Relaxed structures from a DFT study of interstitial Ti in Si3N4 (P63/m)

They can include metastable forms and reference structures, such as a clean host or a free molecule. Learned potentials proposed many of the starting structures, and made any amorphous part.

A periodic cell (N96Si72Ti, charge +3, atomic moments summing to 0.9 μB), relaxed in r2SCAN:
169
Lattice="0 13.1731 0 11.4083 6.5866 0 -3.8028 6.5866 -11.6244" pbc="T T T"
N -2.425 8.555 -10.911
N 1.019 10.992 -10.905
N 3.804 10.984 -10.907
Si -2.206 11.661 -10.9
Si 5.396 11.657 -10.91
Si 2.418 12.018 -10.901
N -2.39 13.384 -10.902
N 5.219 13.383 -10.909
N 1.389 15.148 -10.904
Si -0.199 15.845 -10.898
Si 7.401 15.854 -10.909
N -2.781 17.592 -10.908
N 0.004 17.563 -10.907
N 4.825 17.597 -10.901
N 7.61 17.57 -10.909
Si 1.59 18.237 -10.881
Si -1.375 18.604 -10.907
Si 6.233 18.611 -10.886
N 1.422 19.962 -10.9
N 5.182 21.737 -10.89
Si 3.6 22.443 -10.882
N -1.4 6.383 -9.458
Si -1.587 8.106 -9.458
N 6.234 11.203 -9.462
Si 5.189 14.333 -9.458
N 6.589 15.355 -9.459
Si 7.819 23.674 -9.458
N 0.002 8.783 -9.449
N 2.788 8.76 -9.441
Si 0.208 10.501 -9.45
N -1.376 11.205 -9.448
N 2.395 12.965 -9.448
Si -2.412 14.334 -9.448
Si 2.217 14.689 -9.448
N -1.008 15.352 -9.447
N 3.808 15.37 -9.446
Si 4.018 17.085 -9.444
N 2.436 17.792 -9.439
N 6.196 19.56 -9.439
Si 1.384 20.917 -9.444
Si 6.021 21.285 -9.438
N 7.613 21.958 -9.441
Si -1.367 5.427 -8.018
N -2.435 8.549 -7.999
Si 3.596 9.257 -7.992
N 1.014 10.998 -7.993
N 3.8 10.975 -7.992
Si 5.385 11.649 -8.026
Si -2.21 11.661 -8
Si 2.418 12.014 -8
N -2.386 13.386 -7.992
N 5.228 13.376 -7.999
N 1.383 15.14 -7.992
Si -0.199 15.848 -7.998
Si 7.399 15.862 -8.019
N 0.009 17.563 -7.99
N 4.826 17.58 -7.989
N 7.607 17.572 -7.991
Si 1.599 18.244 -7.991
Si 6.224 18.609 -7.991
N 1.406 19.968 -7.99
N 5.187 21.737 -7.984
N 8.625 24.187 -7.998
N -1.396 6.373 -6.552
Si -1.594 8.089 -6.567
Si 7.802 10.515 -6.571
N 6.216 11.195 -6.561
Si 5.211 14.335 -6.57
N 6.593 15.365 -6.552
Si 1.372 7.741 -6.542
N -0.018 8.781 -6.52
N 2.779 8.756 -6.538
Si 0.202 10.5 -6.55
N -1.389 11.184 -6.541
N 2.42 12.963 -6.539
Si 2.218 14.683 -6.549
N 3.819 15.348 -6.515
N -1.024 15.376 -6.539
Si 4.023 17.076 -6.541
N 2.439 17.784 -6.536
N 6.199 19.565 -6.535
Si 8.997 20.923 -6.549
Si 6.023 21.29 -6.538
N 7.62 21.977 -6.514
N 0.009 4.388 -5.073
Si 1.606 5.073 -5.093
Si -1.323 5.438 -5.116
N 1.382 6.791 -5.082
N 5.192 8.585 -5.08
Si 3.588 9.244 -5.094
N 1.009 11.008 -5.094
N 3.787 10.971 -5.078
N 8.547 11.151 -5.057
Si 5.355 11.599 -5.137
Si 2.403 12.02 -5.094
N 5.385 13.366 -5.057
N 8.893 15.005 -5.066
N 1.372 15.132 -5.093
Si -0.203 15.839 -5.094
Si 7.378 15.895 -5.118
N 4.839 17.561 -5.082
N 7.61 17.576 -5.076
Si 9.21 18.25 -5.095
Si 6.217 18.613 -5.094
N 9.036 19.967 -5.096
Ti 7.528 13.074 -3.92
N 6.309 11.29 -3.654
N -1.045 2.213 -3.641
N 2.426 4.635 -3.633
N 6.179 6.369 -3.635
Si 1.407 7.74 -3.634
Si 5.996 8.078 -3.634
N 7.608 8.734 -3.642
N 0.03 8.797 -3.645
N 2.803 8.752 -3.633
Si 7.86 10.388 -3.629
Si 0.221 10.521 -3.637
N 2.435 12.975 -3.642
N 9.853 12.998 -3.637
Si 5.103 14.357 -3.627
Si 2.187 14.691 -3.638
Si 9.866 14.77 -3.614
N 6.655 15.221 -3.635
N 3.777 15.39 -3.641
Si 4.004 17.116 -3.634
N 10.023 17.76 -3.643
Si 9.012 20.884 -3.637
Si -0.21 2.679 -2.185
N -0.006 4.403 -2.201
Si 1.596 5.077 -2.175
Si 6.217 5.433 -2.175
N 1.387 6.797 -2.185
N 5.198 8.583 -2.188
Si 3.598 9.25 -2.176
N 1.021 11.01 -2.187
N 3.807 10.975 -2.204
N 8.566 11.089 -2.209
Si 5.375 11.63 -2.15
Si 2.42 12.021 -2.187
Si 10.046 12.028 -2.153
N 5.327 13.376 -2.211
N 1.367 15.141 -2.187
N 8.988 15.145 -2.177
N 4.832 17.563 -2.186
N 7.602 17.568 -2.2
Si 9.204 18.237 -2.184
N 9.033 19.959 -2.184
Si 7.414 15.87 -2.149
N 7.619 8.797 -0.753
N 3.817 15.353 -0.755
Si 4.015 3.905 -0.728
N 2.43 4.613 -0.733
N 6.197 6.385 -0.733
Si 1.387 7.747 -0.724
Si 8.996 7.745 -0.731
Si 6.025 8.11 -0.728
N 0.006 8.789 -0.738
N 2.794 8.759 -0.731
N 10.383 8.785 -0.741
Si 0.213 10.506 -0.729
Si 7.807 10.509 -0.706
N 6.225 11.201 -0.724
N 2.419 12.966 -0.742
N 9.997 12.978 -0.724
Si 5.209 14.335 -0.708
Si 2.216 14.688 -0.732
Si 9.829 14.704 -0.702
N 6.604 15.35 -0.724
N 10.031 17.782 -0.738

A periodic cell (N96Si72Ti, charge +3, atomic moments summing to 0.9 μB), relaxed in r2SCAN:
169
Lattice="0 13.1731 0 11.4083 6.5866 0 -3.8028 6.5866 -11.6244" pbc="T T T"
N -2.433 8.551 -10.897
N 1.017 11 -10.905
N 3.803 10.972 -10.903
Si 5.389 11.649 -10.876
Si -2.212 11.654 -10.903
Si 2.425 12.014 -10.903
N -2.387 13.38 -10.905
N 5.223 13.374 -10.896
N 1.376 15.138 -10.905
Si -0.205 15.85 -10.902
Si 7.397 15.856 -10.877
N -2.783 17.593 -10.897
N 0.007 17.564 -10.903
N 4.822 17.576 -10.9
N 7.605 17.568 -10.903
Si 1.598 18.246 -10.894
Si -1.371 18.6 -10.876
Si 6.22 18.604 -10.895
N 1.406 19.97 -10.9
N 5.187 21.731 -10.9
Si 3.598 22.428 -10.894
Si 0.21 10.498 -9.453
N -1.375 11.199 -9.454
N 2.399 12.967 -9.454
Si -2.418 14.329 -9.453
Si 2.214 14.69 -9.453
N -1.018 15.352 -9.454
N -1.409 6.384 -9.437
Si -1.589 8.108 -9.438
N 0.003 8.783 -9.444
N 2.791 8.762 -9.443
N 6.237 11.202 -9.437
Si 5.184 14.327 -9.438
N 6.588 15.345 -9.437
N 3.804 15.367 -9.444
Si 4.01 17.086 -9.444
N 2.428 17.793 -9.443
N 6.196 19.549 -9.443
Si 1.387 20.918 -9.444
Si 6.018 21.273 -9.444
N 7.609 21.954 -9.445
Si 7.82 23.669 -9.438
Si -1.382 5.433 -7.988
N -2.421 8.561 -7.984
Si 3.601 9.259 -7.994
N 1.019 11.009 -7.994
N 3.81 10.975 -7.986
Si -2.219 11.648 -8.014
Si 5.401 11.655 -7.988
Si 2.433 12.012 -8.014
N -2.38 13.374 -7.995
N 5.209 13.38 -7.984
N 1.368 15.135 -7.994
Si 7.397 15.843 -7.988
Si -0.208 15.858 -8.013
N 0.002 17.569 -7.987
N 4.818 17.582 -7.988
N 7.603 17.56 -7.986
Si 1.592 18.246 -7.994
Si 6.222 18.599 -7.994
N 1.414 19.971 -7.988
N 5.184 21.725 -7.988
N 8.628 24.165 -7.984
Si 0.199 10.513 -6.563
Si 2.208 14.673 -6.563
Si 9.008 20.918 -6.562
N -1.406 6.388 -6.532
Si 1.39 7.748 -6.544
Si -1.583 8.114 -6.536
N 0.013 8.8 -6.514
N 2.779 8.784 -6.534
Si 7.822 10.489 -6.537
N -1.385 11.199 -6.548
N 6.24 11.199 -6.532
N 2.405 12.958 -6.549
Si 5.177 14.329 -6.536
N 6.583 15.344 -6.532
N -1.013 15.36 -6.548
N 3.785 15.367 -6.514
Si 4.007 17.086 -6.545
N 2.415 17.771 -6.535
N 6.222 19.549 -6.535
Si 6.019 21.27 -6.544
N 7.619 21.937 -6.515
N 0.003 4.396 -5.07
Si 1.601 5.073 -5.09
Si -1.388 5.437 -5.09
N 1.427 6.791 -5.089
N 5.173 8.544 -5.089
Si 3.598 9.25 -5.089
N 3.811 10.973 -5.07
N 8.64 10.974 -5.078
N 0.958 11.117 -5.053
Si 5.407 11.658 -5.09
Si 2.468 12.012 -5.12
N 5.187 13.377 -5.077
N 1.308 15.031 -5.055
N 8.996 15.166 -5.078
Si 7.397 15.836 -5.09
Si -0.226 15.886 -5.118
N 4.817 17.597 -5.09
N 7.602 17.56 -5.07
Si 9.173 18.206 -5.119
Si 6.217 18.607 -5.09
N 9.147 19.96 -5.056
Ti 0.014 13.163 -3.665
N 2.416 4.578 -3.635
N 6.237 6.386 -3.635
Si 1.402 7.715 -3.634
Si 5.986 8.102 -3.634
N 0 8.738 -3.633
N 2.761 8.793 -3.635
N 7.573 8.805 -3.633
Si 0.245 10.398 -3.632
Si 7.806 10.527 -3.63
N 6.231 11.223 -3.63
N 2.271 12.988 -3.634
N 9.984 12.954 -3.63
Si 5.219 14.324 -3.63
Si 9.799 14.666 -3.63
Si 2.283 14.773 -3.632
N -0.971 15.23 -3.634
N 6.61 15.339 -3.63
N 3.844 15.387 -3.634
Si 4.029 17.113 -3.634
N 10.115 17.887 -3.634
Si 8.889 20.935 -3.632
N 0.001 4.394 -2.195
Si 1.6 5.07 -2.18
Si 6.22 5.434 -2.18
N 1.426 6.789 -2.179
N 5.171 8.545 -2.179
Si 3.596 9.253 -2.18
N 3.809 10.976 -2.196
N 8.639 10.974 -2.182
N 0.963 11.105 -2.212
Si 5.406 11.659 -2.171
Si 10.02 12.021 -2.171
N 5.188 13.379 -2.182
N 1.315 15.041 -2.21
N 8.997 15.165 -2.182
Si 7.399 15.836 -2.171
N 4.819 17.597 -2.179
N 7.605 17.561 -2.195
N 9.133 19.961 -2.209
Si -0.223 2.708 -2.147
Si 2.463 12.013 -2.146
Si 9.176 18.21 -2.147
N 0.012 8.798 -0.75
Si 4.009 3.913 -0.725
N 2.417 4.597 -0.735
N 6.221 6.377 -0.735
Si 1.389 7.746 -0.725
Si 9.005 7.745 -0.704
Si 6.018 8.099 -0.725
N 2.778 8.783 -0.735
N 7.617 8.766 -0.749
N 10.395 8.769 -0.718
Si 0.2 10.511 -0.704
Si 7.819 10.49 -0.723
N 6.237 11.2 -0.727
N 2.401 12.96 -0.718
N 10.002 12.971 -0.728
Si 5.18 14.331 -0.723
Si 2.209 14.676 -0.704
Si 9.826 14.697 -0.723
N 6.586 15.346 -0.727
N 3.787 15.368 -0.75
N 10.027 17.788 -0.718

A periodic cell (N48Si36Ti, charge +3, net moment 1 μB), relaxed in HSE06:
85
Lattice="3.8028 -6.5866 5.8122 -7.6055 0 5.8122 -3.8028 -6.5866 -5.8122" pbc="T T T"
Ti -3.885 -6.689 -3.94
N -2.851 -8.659 -2.201
N -6.076 -6.382 -2.207
N -2.423 -4.606 -2.17
N -1.026 -10.957 -0.74
Si -3.599 -9.256 -0.703
N -5.183 -8.563 -0.718
N -8.985 -6.793 -0.742
N -1.416 -6.767 -0.717
Si -6.212 -5.424 -0.71
Si -1.576 -5.038 -0.702
N -4.813 -4.412 -0.72
N -1.397 -1.985 -0.745
Si -0.229 -10.443 0.699
N -7.607 -8.779 0.736
N -2.772 -8.768 0.733
N 0.002 -8.763 0.732
Si -6.011 -8.103 0.739
Si -8.933 -7.726 0.702
Si -1.385 -7.724 0.734
N -6.219 -6.382 0.731
N -2.412 -4.57 0.741
Si -4.016 -3.911 0.738
N -3.822 -2.188 0.73
Si -2.252 -1.569 0.681
Si -2.506 -11.986 2.189
Si -5.42 -11.643 2.178
N -0.94 -11.144 2.176
N -3.827 -10.95 2.178
Si -3.606 -9.224 2.187
N -5.186 -8.539 2.188
N -9.189 -6.753 2.177
N -1.426 -6.795 2.186
Si 1.402 -5.456 2.175
Si -6.199 -5.428 2.185
Si -1.612 -5.086 2.188
Si -9.152 -4.979 2.2
N -7.577 -4.374 2.173
N -4.807 -4.412 2.185
N 0 -4.433 2.184
Si 0.256 -2.78 2.188
Si -7.385 -2.651 2.171
N -1.286 -1.859 2.16
N -6.253 -11.207 3.634
Si -7.82 -10.474 3.614
N -7.622 -8.755 3.616
N -2.777 -8.776 3.634
N -0.012 -8.78 3.616
Si -6.018 -8.092 3.639
Si 1.582 -8.113 3.607
Si -1.391 -7.736 3.637
N -6.224 -6.369 3.636
N 1.441 -6.388 3.634
N -2.407 -4.581 3.637
Si -4.008 -3.912 3.636
N -3.797 -2.189 3.613
N -6.594 -2.141 3.63
Si -5.18 -1.148 3.611
Si -0.201 -10.477 3.659
Si -8.978 -7.717 3.66
Si -2.227 -1.542 3.66
Si -5.398 -11.664 5.066
N -3.809 -10.991 5.084
Si -3.6 -9.264 5.08
N -5.195 -8.583 5.083
N -1.383 -6.782 5.085
Si -6.218 -5.415 5.086
Si 1.409 -5.421 5.065
Si -1.584 -5.06 5.087
N -7.591 -4.357 5.111
N -4.829 -4.379 5.085
N 0.023 -4.393 5.095
Si -7.409 -2.646 5.065
N -2.794 -8.748 6.529
Si -6.004 -8.092 6.529
Si -1.404 -7.728 6.531
N -6.18 -6.375 6.532
N -2.43 -4.613 6.536
Si -4.01 -3.916 6.534
N -6.324 -11.341 6.557
N 1.602 -6.387 6.571
N -6.679 -1.995 6.573
N -5.192 -8.594 7.978
N -1.364 -6.773 7.982
N -4.857 -4.36 7.984

A periodic cell (N48Si36Ti, charge +2, net moment 2 μB), relaxed in HSE06:
85
Lattice="3.8028 -6.5866 5.8122 -7.6055 0 5.8122 -3.8028 -6.5866 -5.8122" pbc="T T T"
N -2.774 -8.792 -2.182
N -6.232 -6.4 -2.181
N -2.431 -4.602 -2.182
N -1.02 -11.012 -0.719
Si -3.595 -9.275 -0.729
N -5.182 -8.577 -0.727
N -9.031 -6.809 -0.719
N -1.413 -6.795 -0.727
Si -6.239 -5.447 -0.729
Si -1.602 -5.072 -0.729
N -4.841 -4.422 -0.727
N -1.386 -1.974 -0.719
Si -0.215 -10.505 0.74
N -7.619 -8.803 0.735
N -2.783 -8.774 0.72
N 0.001 -8.793 0.734
Si -6.022 -8.124 0.722
Si -8.994 -7.759 0.74
Si -1.385 -7.749 0.721
N -6.211 -6.401 0.72
N -2.442 -4.619 0.72
Si -4.029 -3.921 0.722
N -3.818 -2.198 0.735
Si -2.227 -1.529 0.74
Si -2.415 -12.032 2.185
Si -5.369 -11.618 2.154
N -3.796 -10.985 2.179
N -1.019 -11.019 2.182
Si -3.592 -9.263 2.167
N -5.194 -8.595 2.175
N -9.036 -6.807 2.182
N -1.392 -6.796 2.174
Si -6.23 -5.455 2.167
Si 1.313 -5.436 2.153
Si -9.217 -5.091 2.185
Si -1.615 -5.076 2.167
N -7.62 -4.418 2.179
N -4.85 -4.403 2.174
N -0.022 -4.39 2.179
Si -7.382 -2.739 2.154
Si 0.195 -2.671 2.185
N -1.38 -1.97 2.182
N -6.311 -11.322 3.62
Si -0.229 -10.52 3.637
N -7.61 -8.778 3.626
N -2.802 -8.764 3.623
N -0.026 -8.797 3.626
Si -6.013 -8.105 3.62
Si -9 -7.741 3.638
Si -1.407 -7.75 3.62
N -6.193 -6.389 3.622
N 1.526 -6.401 3.618
N -2.441 -4.64 3.623
Si -4.017 -3.938 3.62
N -3.8 -2.219 3.626
N -6.653 -2.073 3.62
Si -2.207 -1.534 3.637
Si -7.849 -10.457 3.651
Si 1.548 -8.165 3.651
Si -5.135 -1.174 3.652
Si -5.399 -11.67 5.102
N -3.823 -10.99 5.07
Si -3.605 -9.277 5.065
N -5.192 -8.578 5.075
N -1.407 -6.804 5.075
Si -6.235 -5.437 5.065
Si 1.374 -5.436 5.101
Si -1.595 -5.08 5.065
N -7.611 -4.393 5.07
N -4.836 -4.412 5.075
N -0.003 -4.411 5.07
Si -7.412 -2.688 5.102
N -6.235 -11.205 6.542
N -2.801 -8.771 6.524
Si -6.028 -8.113 6.515
Si -1.393 -7.76 6.516
N -6.2 -6.387 6.524
N 1.389 -6.392 6.542
N -2.436 -4.636 6.524
Si -4.015 -3.922 6.516
N -6.591 -2.197 6.542
N -5.118 -8.463 7.997
N -1.546 -6.796 7.999
N -4.774 -4.538 7.997
Ti -3.812 -6.599 8.714

A periodic cell (N48Si36Ti, charge +1, net moment 3 μB), relaxed in HSE06:
85
Lattice="3.8028 -6.5866 5.8122 -7.6055 0 5.8122 -3.8028 -6.5866 -5.8122" pbc="T T T"
N -2.782 -8.783 -2.183
N -6.22 -6.398 -2.183
N -2.435 -4.612 -2.183
N -1.038 -10.982 -0.713
Si -3.594 -9.277 -0.729
N -5.18 -8.573 -0.728
N -8.996 -6.809 -0.713
N -1.418 -6.795 -0.728
Si -6.241 -5.448 -0.729
Si -1.602 -5.069 -0.729
N -4.838 -4.426 -0.729
N -1.403 -2.004 -0.712
Si -0.218 -10.5 0.737
N -7.617 -8.805 0.733
N -2.786 -8.77 0.722
N 0.002 -8.789 0.732
Si -6.023 -8.127 0.722
Si -8.99 -7.759 0.737
Si -1.384 -7.748 0.721
N -6.206 -6.401 0.721
N -2.444 -4.623 0.721
Si -4.03 -3.92 0.722
N -3.822 -2.199 0.733
Si -2.229 -1.534 0.738
Si -2.419 -12.03 2.183
Si -5.386 -11.632 2.155
N -3.802 -10.989 2.177
N -1.023 -11.013 2.182
Si -3.595 -9.268 2.169
N -5.189 -8.584 2.175
N -9.03 -6.806 2.183
N -1.404 -6.798 2.175
Si -6.232 -5.451 2.168
Si 1.334 -5.442 2.154
Si -9.214 -5.088 2.183
Si -1.609 -5.075 2.168
N -7.619 -4.413 2.176
N -4.843 -4.413 2.175
N -0.016 -4.393 2.176
Si -7.386 -2.72 2.155
Si 0.196 -2.675 2.182
N -1.384 -1.975 2.183
N -6.285 -11.286 3.626
Si -7.844 -10.477 3.65
Si -0.227 -10.514 3.636
N -7.611 -8.783 3.628
N -2.799 -8.77 3.622
N -0.019 -8.794 3.628
Si -6.016 -8.109 3.622
Si -1.402 -7.752 3.622
Si -8.997 -7.744 3.637
N -6.2 -6.39 3.622
N 1.484 -6.396 3.625
N -2.437 -4.634 3.622
Si -4.018 -3.934 3.622
N -3.805 -2.216 3.628
N -6.635 -2.113 3.625
Si -2.213 -1.534 3.637
Si 1.564 -8.15 3.65
Si -5.155 -1.167 3.65
Si -5.405 -11.676 5.098
N -3.824 -10.994 5.072
Si -3.603 -9.282 5.068
N -5.186 -8.571 5.074
N -1.417 -6.803 5.075
Si -6.24 -5.437 5.067
Si 1.382 -5.439 5.097
Si -1.592 -5.076 5.067
N -7.613 -4.391 5.072
N -4.833 -4.421 5.075
N 0 -4.41 5.072
Si -7.413 -2.68 5.096
N -6.241 -11.212 6.542
N -2.783 -8.801 6.518
Si -6.022 -8.107 6.519
Si -1.4 -7.757 6.52
N -6.234 -6.388 6.517
N 1.398 -6.393 6.542
N -2.419 -4.606 6.517
Si -4.014 -3.93 6.52
N -6.595 -2.188 6.542
N -5.142 -8.497 7.99
N -1.503 -6.8 7.992
N -4.792 -4.497 7.991
Ti -3.812 -6.598 8.715

A periodic cell (N48Si36Ti, net moment 2 μB), relaxed in HSE06:
85
Lattice="3.8028 -6.5866 5.8122 -7.6055 0 5.8122 -3.8028 -6.5866 -5.8122" pbc="T T T"
N -2.775 -8.771 -2.181
N -6.216 -6.382 -2.181
N -2.427 -4.616 -2.179
N -1.047 -10.955 -0.694
Si -3.586 -9.265 -0.728
N -5.164 -8.546 -0.73
N -8.978 -6.797 -0.708
N -1.413 -6.794 -0.728
Si -6.232 -5.431 -0.73
Si -1.594 -5.066 -0.726
N -4.825 -4.412 -0.733
N -1.398 -2.031 -0.678
Si -0.213 -10.491 0.745
N -7.604 -8.789 0.726
N -2.781 -8.765 0.726
N 0.013 -8.781 0.726
Si -6.012 -8.111 0.719
Si -8.977 -7.747 0.738
Si -1.374 -7.746 0.722
N -6.193 -6.383 0.72
N -2.441 -4.632 0.723
Si -4.019 -3.912 0.72
N -3.809 -2.196 0.735
Si -2.221 -1.528 0.745
Si -7.373 -2.685 2.143
Si -2.439 -12.011 2.185
N -3.841 -10.994 2.176
N -1.03 -10.991 2.193
Si -3.597 -9.279 2.168
N -5.178 -8.561 2.171
N -9.011 -6.797 2.187
N -1.39 -6.795 2.173
Si -6.228 -5.434 2.168
Si 1.366 -5.43 2.156
Si -9.196 -5.076 2.19
Si -1.594 -5.074 2.165
N -7.607 -4.391 2.176
N -4.83 -4.406 2.174
N -0.004 -4.387 2.166
Si 0.204 -2.67 2.185
N -1.375 -1.962 2.194
Si -0.206 -10.485 3.637
N -7.604 -8.786 3.628
N -2.773 -8.773 3.612
N 0.037 -8.77 3.629
Si -6.015 -8.101 3.614
Si -1.364 -7.753 3.62
Si -8.983 -7.743 3.636
N -6.2 -6.38 3.617
N 1.48 -6.359 3.63
N -2.428 -4.628 3.611
Si -4.007 -3.921 3.62
N -3.799 -2.204 3.638
N -6.628 -2.127 3.636
Si -2.209 -1.517 3.64
Si -5.168 -1.16 3.649
N -6.272 -11.256 3.658
Si -7.838 -10.493 3.662
Si 1.657 -8.102 3.652
Si -5.402 -11.664 5.108
N -3.816 -10.982 5.079
Si -3.59 -9.273 5.06
N -5.17 -8.551 5.057
N -1.405 -6.794 5.071
Si -6.234 -5.43 5.067
Si 1.388 -5.426 5.099
Si -1.581 -5.063 5.06
N -7.608 -4.388 5.079
N -4.828 -4.413 5.065
N 0.007 -4.395 5.07
Si -7.404 -2.673 5.106
N -2.756 -8.809 6.499
Si -6.007 -8.1 6.509
Si -1.388 -7.752 6.518
N -6.233 -6.38 6.513
N 1.405 -6.383 6.547
N -2.404 -4.559 6.483
Si -4.004 -3.917 6.511
N -6.238 -11.213 6.56
N -6.58 -2.178 6.552
N -5.136 -8.507 7.959
N -1.48 -6.818 7.987
Si -1.658 -5.076 7.965
N -4.78 -4.464 7.981
Ti -3.803 -6.589 8.715

A periodic cell (N48Si36Ti, charge -1, net moment 1 μB), relaxed in HSE06:
85
Lattice="3.8028 -6.5866 5.8122 -7.6055 0 5.8122 -3.8028 -6.5866 -5.8122" pbc="T T T"
N -2.784 -8.771 -2.178
N -6.204 -6.38 -2.177
N -2.422 -4.614 -2.177
N -1.064 -10.943 -0.672
Si -3.593 -9.265 -0.727
N -5.174 -8.545 -0.732
N -8.944 -6.785 -0.671
N -1.422 -6.798 -0.73
Si -6.227 -5.431 -0.727
Si -1.59 -5.068 -0.726
N -4.813 -4.423 -0.732
N -1.402 -2.039 -0.673
Si -0.216 -10.489 0.75
N -7.603 -8.788 0.726
N -2.793 -8.755 0.724
N 0.004 -8.781 0.726
Si -6.016 -8.109 0.719
Si -1.378 -7.746 0.72
N -6.183 -6.379 0.723
N -2.432 -4.632 0.725
Si -4.013 -3.912 0.719
N -3.807 -2.197 0.725
Si -2.219 -1.532 0.749
Si -8.973 -7.746 0.751
Si -2.436 -12.008 2.192
N -3.835 -10.991 2.171
N -1.025 -10.991 2.202
Si -3.603 -9.277 2.164
N -5.184 -8.563 2.17
N -9.001 -6.793 2.203
N -1.402 -6.798 2.17
Si -6.232 -5.416 2.164
Si -9.18 -5.063 2.192
Si -1.573 -5.071 2.165
N -7.6 -4.359 2.17
N -4.821 -4.407 2.17
N 0.027 -4.416 2.171
Si 0.207 -2.695 2.191
N -1.38 -1.982 2.202
Si -0.2 -10.486 3.64
N -7.611 -8.818 3.634
N -2.778 -8.773 3.603
N 0.032 -8.773 3.633
Si -6.031 -8.114 3.613
Si -8.979 -7.761 3.641
Si -1.367 -7.755 3.613
N -6.21 -6.384 3.602
N -2.423 -4.608 3.603
Si -4.01 -3.896 3.614
N -3.83 -2.175 3.634
Si -2.229 -1.519 3.64
N -6.24 -11.257 3.659
Si -7.837 -10.562 3.659
Si 1.654 -8.096 3.658
N 1.457 -6.365 3.66
N -6.629 -2.143 3.659
Si -5.227 -1.108 3.658
Si -5.394 -11.665 5.115
N -3.807 -10.983 5.078
Si -3.587 -9.275 5.055
N -5.172 -8.56 5.051
N -1.411 -6.789 5.051
Si -6.238 -5.431 5.054
Si 1.387 -5.429 5.115
Si -1.584 -5.058 5.055
N -7.608 -4.389 5.079
N -4.826 -4.416 5.051
N 0.004 -4.393 5.079
Si -7.403 -2.674 5.115
N -2.739 -8.821 6.477
Si -6.014 -8.099 6.502
Si -1.387 -7.748 6.502
N -6.267 -6.392 6.476
N -2.401 -4.551 6.478
Si -4.005 -3.917 6.502
N -6.236 -11.204 6.566
N 1.411 -6.388 6.566
N -6.582 -2.175 6.565
Si -3.572 -9.202 7.958
N -5.169 -8.507 7.958
N -1.457 -6.812 7.957
Si -6.181 -5.483 7.959
Si -1.654 -5.081 7.959
N -4.779 -4.447 7.958
Ti -3.803 -6.589 8.714

A periodic cell (N48Si36Ti, charge +4), relaxed in HSE06:
85
Lattice="3.8028 -6.5866 5.8122 -7.6055 0 5.8122 -3.8028 -6.5866 -5.8122" pbc="T T T"
N -2.766 -8.797 -2.169
N -6.236 -6.384 -2.169
N -2.408 -4.585 -2.171
N -1.023 -10.988 -0.701
Si -3.596 -9.275 -0.721
N -5.193 -8.597 -0.72
N -9.001 -6.796 -0.7
N -1.369 -6.787 -0.721
Si -6.233 -5.425 -0.722
Si -1.581 -5.066 -0.722
N -4.847 -4.382 -0.721
N -1.384 -1.984 -0.7
N -7.601 -8.789 0.746
N -2.785 -8.756 0.725
N 0.002 -8.776 0.745
Si -6.003 -8.105 0.725
Si -1.39 -7.736 0.724
N -6.189 -6.387 0.725
N -2.434 -4.623 0.725
Si -4.015 -3.926 0.724
N -3.812 -2.2 0.746
Si -0.212 -10.495 0.753
Si -8.982 -7.745 0.754
Si -2.216 -1.526 0.754
Si -2.388 -12.027 2.197
Si -5.332 -11.572 2.183
N -3.772 -10.969 2.185
N -1.007 -11.001 2.195
Si -3.578 -9.241 2.174
N -5.202 -8.627 2.175
N -9.021 -6.803 2.196
N -1.339 -6.781 2.174
Si -6.212 -5.457 2.174
Si 1.281 -5.422 2.184
Si -9.219 -5.095 2.195
Si -1.618 -5.068 2.175
N -7.611 -4.422 2.185
N -4.868 -4.358 2.175
N -0.023 -4.374 2.185
Si -7.355 -2.77 2.183
Si 0.199 -2.645 2.197
N -1.381 -1.964 2.195
N -6.332 -11.375 3.608
Si -0.208 -10.509 3.647
N -7.611 -8.793 3.62
N 0.01 -8.785 3.62
N -2.793 -8.733 3.633
Si -6.021 -8.111 3.61
Si -8.994 -7.742 3.648
Si -1.375 -7.748 3.61
N -6.166 -6.39 3.633
N 1.609 -6.387 3.608
N -2.449 -4.641 3.634
Si -4.011 -3.907 3.61
N -3.809 -2.189 3.62
N -6.686 -2.001 3.609
Si -2.206 -1.518 3.647
Si -7.84 -10.47 3.678
Si 1.576 -8.146 3.679
Si -5.145 -1.15 3.679
Si -5.394 -11.67 5.122
N -3.818 -10.955 5.093
Si -3.619 -9.24 5.06
N -5.213 -8.592 5.067
N -1.363 -6.807 5.067
Si -6.192 -5.422 5.06
Si 1.394 -5.427 5.122
Si -1.597 -5.102 5.061
N -7.577 -4.391 5.09
N -4.832 -4.367 5.067
N -0.012 -4.419 5.091
Si -7.409 -2.669 5.123
Si -6.036 -8.143 6.502
Si -1.339 -7.744 6.502
Si -4.032 -3.877 6.503
N -6.223 -11.178 6.553
N -2.893 -8.572 6.571
N -5.98 -6.385 6.57
N 1.383 -6.39 6.554
N -2.538 -4.807 6.571
N -6.569 -2.196 6.554
N -5.062 -8.398 7.996
N -1.607 -6.772 7.995
Ti -3.799 -6.593 7.99
N -4.738 -4.598 7.995
